Relaxed structures: Mo4SSe5Te2

One point defect at a time was put into Mo4SSe5Te2: Se vacancy (site 3 of 5); Se vacancy (site 5 of 5). The perfect cell has 24 atoms. Its lattice was held, and the atoms relaxed.

Mo4SSe5Te2 (P1), relaxed in r2SCAN+rVV10:
24
Lattice="-1.14 3.3452 5.6796 1.14 3.3452 -5.6796 -13.6027 -1.6726 0.2203" pbc="T T T"
Te -10.895 1.673 -5.142
Se -0.961 3.346 -4.132
Mo -2.761 1.673 -3.509
Mo -9.389 1.672 -2.9
Te -11.419 0 -2.293
Te -11.419 3.345 -2.293
Se -4.754 1.672 -1.943
Se -7.992 -0.001 -1.606
Se -7.992 3.344 -1.606
Se -1.533 1.673 -1.292
Se -1.533 5.018 -1.292
Mo -3.333 0 -0.668
Mo -3.333 3.345 -0.668
Mo -9.975 -0.001 -0.011
Mo -9.975 3.345 -0.011
Te -12.035 1.673 0.537
Se -5.328 0 0.903
Se -5.328 3.345 0.903
S -8.716 1.672 1.197
S -8.716 5.017 1.197
Se -2.101 3.346 1.548
Mo -3.901 1.673 2.17
Mo -10.529 1.672 2.779
Se -5.894 1.672 3.737

Mo4SSe5Te2 (started in P1), relaxed in rVV10 (doubtful: it relaxed to a cell whose proportions differ from the given one's by over 8%):
{"group": "Cm", "cell": {"a": 27.292, "b": 3.398, "c": 5.883, "beta": 102.44}, "sites": [["Mo", "2a", 0.128, 0.5, 0.6281], ["Mo", "2a", 0.1281, 0, 0.1277], ["Mo", "2a", 0.3675, 0.5, 0.5389], ["Mo", "2a", 0.3676, 0, 0.0298], ["S", "2a", 0.3117, 0.5, 0.8123], ["Se", "2a", 0.0653, 0, 0.7319], ["Se", "2a", 0.0654, 0.5, 0.2319], ["Se", "2a", 0.1908, 0.5, 0.358], ["Se", "2a", 0.191, 0, 0.8568], ["Se", "2a", 0.3055, 0, 0.3052], ["Te", "2a", 0.4388, 0, 0.4384], ["Te", "2a", 0.4406, 0.5, 0.9411]]}

A neutral Se vacancy (site 3 of 5) in Mo4SSe5Te2 (P1), 24-atom cell, relaxed in r2SCAN+rVV10:
23
Lattice="-1.14 3.3452 5.6796 1.14 3.3452 -5.6796 -13.6027 -1.6726 0.2203" pbc="T T T"
Se -0.958 3.354 -4.122
Mo -2.76 1.672 -3.46
Mo -9.404 1.673 -2.906
Te -11.432 0 -2.297
Te -11.432 3.346 -2.301
Se -4.739 1.672 -1.933
Se -8.005 3.345 -1.613
Se -1.529 5.017 -1.296
Mo -3.323 0.035 -0.681
Mo -3.323 3.309 -0.681
Mo -9.98 0 -0.018
Mo -9.987 3.346 -0.019
Te -12.043 1.669 0.524
Te -12.044 5.022 0.523
Se -5.305 -0.031 0.897
Se -5.305 3.375 0.897
S -8.727 1.675 1.193
S -8.727 5.016 1.193
Se -2.098 3.336 1.558
Mo -3.891 1.672 2.177
Mo -10.544 1.673 2.774
Se -5.882 1.672 3.78
Se -9.142 3.346 4.065

A neutral Se vacancy (site 3 of 5) in Mo4SSe5Te2 (P1), 24-atom cell, relaxed in rVV10 (doubtful: it relaxed to a cell whose proportions differ from the given one's by over 8%):
23
Lattice="-1.1581 3.3977 5.7684 1.1581 3.3977 -5.7684 -13.6436 -1.6988 0.2588" pbc="T T T"
Se -0.93 3.404 -4.177
Mo -2.766 1.698 -3.507
Mo -9.413 1.7 -2.926
Te -11.476 0.001 -2.306
Te -11.475 3.399 -2.31
Se -4.778 1.698 -1.956
Se -7.992 3.398 -1.61
Se -1.513 5.096 -1.305
Mo -3.338 0.038 -0.682
Mo -3.337 3.358 -0.682
Mo -9.997 0.001 0.012
Mo -10.006 3.399 0.01
Te -12.101 1.695 0.557
Te -12.101 5.102 0.557
Se -5.353 -0.03 0.92
Se -5.353 3.426 0.92
S -8.734 1.702 1.237
S -8.734 5.096 1.237
Se -2.088 3.389 1.591
Mo -3.913 1.698 2.218
Mo -10.57 1.7 2.843
Se -5.936 1.698 3.845
Se -9.147 3.399 4.156

A neutral Se vacancy (site 5 of 5) in Mo4SSe5Te2 (P1), 24-atom cell, relaxed in r2SCAN+rVV10:
23
Lattice="-1.14 3.3452 5.6796 1.14 3.3452 -5.6796 -13.6027 -1.6726 0.2203" pbc="T T T"
S -7.57 1.68 -4.475
Se -0.984 3.345 -4.142
Mo -9.376 1.719 -2.874
Te -11.402 3.345 -2.279
Se -4.778 1.677 -1.95
Se -7.988 0 -1.596
Se -1.555 1.671 -1.303
Se -1.554 5.019 -1.303
Mo -3.352 3.345 -0.677
Mo -9.945 0 0
Mo -9.949 3.345 -0.034
Te -11.994 1.692 0.561
Te -11.994 4.999 0.561
Se -5.352 0 0.893
Se -5.351 3.345 0.887
S -8.71 1.665 1.205
Se -2.122 3.345 1.54
Mo -3.925 1.673 2.16
Mo -3.926 5.017 2.159
Mo -10.517 1.627 2.805
Te -12.509 3.346 3.375
Se -5.918 1.668 3.729
Mo -4.498 3.345 5.001

A neutral Se vacancy (site 5 of 5) in Mo4SSe5Te2 (P1), 24-atom cell, relaxed in rVV10 (doubtful: it relaxed to a cell whose proportions differ from the given one's by over 8%):
23
Lattice="-1.1581 3.3977 5.7684 1.1581 3.3977 -5.7684 -13.6436 -1.6988 0.2588" pbc="T T T"
S -7.556 1.706 -4.518
Se -0.958 3.397 -4.198
Mo -9.384 1.748 -2.894
Te -11.445 3.398 -2.287
Se -4.818 1.703 -1.973
Se -7.974 0 -1.593
Se -1.537 1.697 -1.315
Se -1.536 5.098 -1.314
Mo -3.366 3.397 -0.679
Mo -9.961 0.001 0.032
Mo -9.965 3.398 -0.006
Te -12.05 1.716 0.594
Te -12.049 5.08 0.594
Se -5.401 0 0.915
Se -5.401 3.397 0.908
S -8.714 1.693 1.25
Se -2.113 3.397 1.573
Mo -3.948 1.699 2.202
Mo -3.949 5.095 2.201
Mo -10.542 1.651 2.874
Te -12.569 3.398 3.459
Se -5.976 1.693 3.795
Mo -4.531 3.397 5.088
